Relaxed structures: Ta2Pd

One point defect at a time was put into Ta2Pd: Ta vacancy (next to 1 Pd and 13 Ta); B interstitial. The perfect cell has 24 atoms. Its lattice was held, and the atoms relaxed.

A neutral Ta vacancy (next to 1 Pd and 13 Ta) in Ta2Pd (P4/nmm), 24-atom cell, relaxed in r2SCAN:
{"group": "I4mm", "cell": {"a": 6.574, "c": 18.781}, "sites": [["Pd", "2a", 0, 0, 0.2043], ["Pd", "2a", 0, 0, 0.7054], ["Pd", "4b", 0, 0.5, 0.2071], ["Pd", "8c", 0.2472, 0.2472, 0.2933], ["Ta", "2a", 0, 0, 0.3691], ["Ta", "2a", 0, 0, 0.5421], ["Ta", "2a", 0, 0, 0.862], ["Ta", "4b", 0, 0.5, 0.0439], ["Ta", "4b", 0, 0.5, 0.3696], ["Ta", "8c", 0.2458, 0.2458, 0.1304], ["Ta", "8c", 0.2459, 0.2459, 0.9596]]}

A neutral Ta vacancy (next to 1 Pd and 13 Ta) in Ta2Pd (P4/nmm), 24-atom cell, relaxed in PBEsol:
{"group": "I4mm", "cell": {"a": 6.547, "c": 18.579}, "sites": [["Pd", "2a", 0, 0, 0.2054], ["Pd", "2a", 0, 0, 0.7059], ["Pd", "4b", 0, 0.5, 0.2076], ["Pd", "8c", 0.2476, 0.2476, 0.2926], ["Ta", "2a", 0, 0, 0.3688], ["Ta", "2a", 0, 0, 0.5425], ["Ta", "2a", 0, 0, 0.8623], ["Ta", "4b", 0, 0.5, 0.0437], ["Ta", "4b", 0, 0.5, 0.369], ["Ta", "8c", 0.2459, 0.2459, 0.1309], ["Ta", "8c", 0.2465, 0.2465, 0.9595]]}

A neutral B interstitial in Ta2Pd (P4/nmm), 24-atom cell, relaxed in r2SCAN:
{"group": "I-4m2", "cell": {"a": 6.574, "c": 18.781}, "sites": [["B", "2a", 0, 0, 0], ["Pd", "8i", 0, 0.2429, 0.4551], ["Pd", "8i", 0, 0.2837, 0.9569], ["Ta", "8i", 0, 0.2439, 0.6205], ["Ta", "8i", 0, 0.2485, 0.7932], ["Ta", "8i", 0, 0.2499, 0.1154], ["Ta", "8i", 0, 0.2526, 0.2915]]}

A neutral B interstitial in Ta2Pd (P4/nmm), 24-atom cell, relaxed in PBEsol:
{"group": "I-4m2", "cell": {"a": 6.547, "c": 18.579}, "sites": [["B", "2a", 0, 0, 0], ["Pd", "8i", 0, 0.2422, 0.4554], ["Pd", "8i", 0, 0.2845, 0.9572], ["Ta", "8i", 0, 0.2438, 0.6206], ["Ta", "8i", 0, 0.2485, 0.7932], ["Ta", "8i", 0, 0.2493, 0.115], ["Ta", "8i", 0, 0.2528, 0.2915]]}
